Crystal record: Ba2MnCu2O5 (Cmmm)

The starting structure is that of Sr2Cu3O5 (Cmmm), with the Cu on one of its sites replaced by Mn, and Sr replaced by Ba.

VASP relaxed the atoms and the lattice in PBE+U, with PBE PAW potentials (O, Mn_pv, Cu, Ba_sv_GW), a 520 eV cutoff, Gaussian smearing of 0.05 eV, U = 3.9 eV on Mn d and 6×6×6 k-points along the computed cell's own vectors. r2SCAN was run once at that geometry, with no U, from the same starting spins. The spins are collinear and spin–orbit coupling is left out, so no moment has an orbital part. An atom's moment is the part within a sphere round it, so the atoms' moments needn't add up to the cell's. In a test, such moments on V to Ni lay typically 0.2 to 0.4 μB from measured ordered moments. In a test, a search of spin orders like the one below ended with antiparallel spins for three in four known antiferromagnets, and with parallel ones for seven in eight ferromagnets.

Computing times, on virtual CPUs of a shared Intel Xeon server
Method | k-points | Work | Runs | Total CPU time
PBE+U (VASP) | 6×6×6 | 1 cell of 10 atoms, relaxed | 8 | 3.6 h
r2SCAN (VASP) | 6×6×6 | 1 cell of 10 atoms, fixed geometry | 1 | 51 min
A total includes any relaxation, mostly from another method's geometry, and further runs for band edges, spin states, other properties or references, whose cells and meshes can differ.

In a metal, r2SCAN tends to overstate moments. The PBE+U formation energy is against the pure elements, each relaxed by the same method but with no U on Mn. It includes the fitted corrections of Wang et al. (2021) that the Materials Project uses: −0.687 eV for each O and −1.668 eV for each Mn. In a test on known compounds, such values lay typically 0.05 eV per atom from measured enthalpies, and over 0.18 in one case of ten. It doesn't show whether the crystal is stable against other compounds.

The crystal is orthorhombic, Cmmm (No. 65), with a = 4.141 Å, b = 19.943 Å, c = 3.856 Å. These and the sites are of the conventional cell, and the computed one has 10 atoms.

Element | Site | Position | Spin moment in PBE+U (μB) | Spin moment in r2SCAN (μB)
O | 4i | 0, 0.2947, 0 | 0.04 | 0.05
O | 4i | 0, 0.1034, 0 | 0.01 | 0.02
O | 2b | 0, 1/2, 0 | 0.00 | 0.04
Mn | 2a | 0, 0, 0 | 4.41 | 4.16
Cu | 4i | 0, 0.2000, 0 | 0.07 | 0.10
Ba | 4j | 0, 0.3890, 1/2 | 0.00 | 0.00

Property | Method and value
Net spin moment of the 10-atom cell | PBE+U gives 5.00 μB, r2SCAN gives 4.84 μB
Formation energy | PBE+U gives −1.944 eV/atom
Volume | PBE+U gives 15.93 Å³ per atom

In PBE+U the state given has parallel spins, and no gap or one of under 0.1 eV. Its spins started with sizes of 5 μB on Mn and 1 μB on Cu. The crystal was first relaxed from a start with parallel spins, and two other patterns of signs were then tried at that geometry. The first state is the one given. The nearest other had antiparallel spins that cancel, and lay 2 meV per atom of Mn above it. So small a difference leaves the true order open. The relaxation kept the symmetry of the atoms and their starting spins. Any distortions of under 0.02 Å were then averaged out.